Relaxed structures: FeCo2Ni2

Films of FeCo2Ni2 with (11-20) faces were cut to different thicknesses. Each has the bulk's composition, and bare surfaces. The in-plane lattice was held at the bulk's, and all atoms relaxed.

The (11-20) surface of FeCo2Ni2 (R3m), 3.7 Å film, spin-polarized, relaxed in r2SCAN:
15
Lattice="10.3795 0.0097 0 -0.5925 4.2397 0 0 0 15.4501" pbc="T T F"
Fe 8.215 0.413 6.526
Co 3.981 1.261 6.59
Co -0.302 2.157 6.615
Ni 5.797 2.955 6.585
Ni 1.56 3.817 6.591
Co 0.041 0.071 7.725
Ni 6.09 0.824 7.725
Ni 1.878 1.695 7.725
Fe 7.939 2.562 7.725
Co 3.68 3.377 7.725
Co -0.302 2.157 8.836
Fe 8.215 0.413 8.924
Co 3.981 1.261 8.86
Ni 5.797 2.955 8.865
Ni 1.56 3.817 8.859

The (11-20) surface of FeCo2Ni2 (R3m), 3.7 Å film, spin-polarized, relaxed in PBEsol:
15
Lattice="10.2208 0 0 -0.5873 4.2029 0 0 0 15.4501" pbc="T T F"
Fe 8.12 0.407 6.54
Co 3.905 1.253 6.61
Co 9.914 2.125 6.615
Ni 5.699 2.916 6.577
Ni 1.531 3.787 6.578
Co 0.051 0.051 7.725
Ni 6.012 0.814 7.725
Ni 1.825 1.684 7.725
Fe 7.806 2.534 7.725
Co 3.621 3.363 7.725
Co 3.905 1.253 8.84
Co 9.914 2.125 8.835
Fe 8.12 0.407 8.91
Ni 5.699 2.916 8.874
Ni 1.531 3.787 8.872

The (11-20) surface of FeCo2Ni2 (R3m), 4.9 Å film, spin-polarized, relaxed in r2SCAN:
20
Lattice="10.3795 0.0097 0 -0.5925 4.2397 0 0 0 16.6752" pbc="T T F"
Fe 8.289 0.309 6.386
Co 10.042 2.289 6.629
Ni 5.812 2.87 6.632
Ni 1.527 3.893 6.634
Co 3.982 1.257 6.669
Co 10.326 0.193 7.638
Ni 6.163 0.744 7.607
Ni 1.838 1.767 7.643
Fe 7.945 2.425 7.651
Co 3.685 3.39 7.674
Fe 8.242 0.305 9.024
Co 3.982 1.27 9.001
Co 10.03 2.313 9.037
Ni 1.542 3.886 9.032
Ni 5.867 2.864 9.068
Co 10.339 0.17 10.047
Ni 6.108 0.75 10.044
Ni 1.824 1.773 10.041
Co 3.686 3.377 10.006
Fe 7.993 2.429 10.29

The (11-20) surface of FeCo2Ni2 (R3m), 4.9 Å film, spin-polarized, relaxed in PBEsol:
20
Lattice="10.2208 0 0 -0.5873 4.2029 0 0 0 16.6752" pbc="T T F"
Fe 8.138 0.403 6.486
Co 3.913 1.24 6.65
Ni 5.705 2.905 6.606
Ni 1.523 3.801 6.605
Co -0.297 2.16 6.659
Ni 6.037 0.804 7.647
Co 10.207 0.056 7.655
Ni 1.813 1.693 7.66
Fe 7.801 2.503 7.674
Co 3.621 3.349 7.681
Fe 8.095 0.402 9.001
Co 3.915 1.247 8.994
Co 9.913 2.158 9.021
Ni 5.743 2.905 9.028
Ni 1.52 3.794 9.015
Co -0.004 0.058 10.016
Co 3.62 3.341 10.025
Ni 5.999 0.804 10.069
Ni 1.817 1.699 10.07
Fe 7.844 2.504 10.189

The (11-20) surface of FeCo2Ni2 (R3m), 6.1 Å film, spin-polarized, relaxed in r2SCAN:
25
Lattice="10.3795 0.0097 0 -0.5925 4.2397 0 0 0 17.9003" pbc="T T F"
Fe 8.296 0.281 6.37
Co 10.046 2.3 6.569
Ni 5.804 2.863 6.599
Ni 1.531 3.918 6.623
Co 3.974 1.262 6.652
Co 10.338 0.213 7.619
Fe 7.948 2.416 7.61
Ni 6.163 0.726 7.667
Ni 1.832 1.797 7.689
Co 3.679 3.387 7.7
Fe 8.281 0.259 8.95
Co 3.981 1.258 8.95
Co -0.32 2.291 8.95
Ni 5.827 2.853 8.95
Ni 1.511 3.908 8.95
Ni 6.163 0.726 10.233
Ni 1.832 1.797 10.211
Co 3.679 3.387 10.2
Co 10.338 0.213 10.281
Fe 7.948 2.416 10.29
Co 3.974 1.262 11.248
Co 10.046 2.3 11.332
Ni 5.804 2.863 11.301
Ni 1.531 3.918 11.277
Fe 8.296 0.281 11.531

The (11-20) surface of FeCo2Ni2 (R3m), 6.1 Å film, spin-polarized, relaxed in PBEsol:
25
Lattice="10.2208 0 0 -0.5873 4.2029 0 0 0 17.9003" pbc="T T F"
Fe 8.141 0.397 6.484
Co 3.908 1.248 6.641
Co 9.92 2.142 6.631
Ni 5.696 2.913 6.591
Ni 1.526 3.797 6.599
Fe 7.808 2.512 7.65
Co 0.016 0.057 7.673
Ni 6.028 0.809 7.677
Ni 1.814 1.691 7.674
Co 3.614 3.353 7.707
Fe 8.112 0.4 8.95
Co 3.917 1.254 8.95
Co 9.908 2.132 8.95
Ni 5.719 2.913 8.95
Ni 1.515 3.797 8.95
Co 0.016 0.057 10.227
Ni 6.028 0.809 10.223
Ni 1.814 1.691 10.226
Co 3.614 3.353 10.194
Fe 7.808 2.512 10.25
Co 3.908 1.248 11.26
Co 9.92 2.142 11.269
Ni 5.696 2.913 11.309
Ni 1.526 3.797 11.301
Fe 8.141 0.397 11.416

The (11-20) surface of FeCo2Ni2 (R3m), 7.4 Å film, spin-polarized, relaxed in r2SCAN:
30
Lattice="10.3795 0.0097 0 -0.5925 4.2397 0 0 0 19.1253" pbc="T T F"
Fe 8.314 0.247 6.301
Co 10.046 2.318 6.516
Ni 5.819 2.86 6.607
Ni 1.522 3.946 6.62
Co 3.977 1.273 6.694
Co 10.323 0.229 7.565
Fe 7.971 2.366 7.555
Ni 6.167 0.716 7.665
Ni 1.814 1.832 7.707
Co 3.674 3.396 7.692
Fe 8.295 0.212 8.906
Co 10.032 2.333 8.936
Ni 1.492 3.949 8.946
Co 3.971 1.263 8.997
Ni 5.85 2.826 8.959
Co 3.675 3.383 10.129
Co 10.329 0.214 10.189
Ni 6.147 0.706 10.166
Ni 1.788 1.829 10.179
Fe 7.999 2.332 10.219
Co 3.97 1.276 11.433
Ni 1.518 3.951 11.419
Ni 5.871 2.836 11.46
Fe 8.267 0.247 11.571
Co 10.027 2.349 11.56
Co 3.681 3.392 12.431
Ni 6.115 0.74 12.519
Ni 1.818 1.826 12.505
Co 10.343 0.198 12.609
Fe 8.018 2.367 12.824

The (11-20) surface of FeCo2Ni2 (R3m), 7.4 Å film, spin-polarized, relaxed in PBEsol:
30
Lattice="10.2208 0 0 -0.5873 4.2029 0 0 0 19.1253" pbc="T T F"
Fe 8.128 0.415 6.479
Co -0.288 2.135 6.648
Ni 5.7 2.922 6.59
Ni 1.529 3.793 6.593
Co 3.909 1.25 6.651
Co 0.013 0.04 7.655
Ni 6.022 0.817 7.678
Ni 1.818 1.686 7.698
Fe 7.807 2.522 7.657
Co 3.617 3.354 7.692
Fe 8.113 0.404 8.926
Co 3.908 1.248 8.974
Co 9.923 2.123 8.978
Ni 5.72 2.921 8.968
Ni 1.514 3.791 8.951
Co 10.217 0.021 10.148
Ni 6.014 0.82 10.157
Ni 1.808 1.689 10.174
Fe 7.82 2.505 10.199
Co 3.615 3.349 10.151
Co 3.911 1.252 11.433
Ni 5.728 2.918 11.447
Ni 1.525 3.787 11.428
Fe 8.1 0.421 11.469
Co -0.281 2.142 11.47
Co 0.005 0.034 12.478
Ni 5.994 0.82 12.535
Ni 1.822 1.692 12.532
Co 3.615 3.351 12.474
Fe 7.834 2.516 12.647
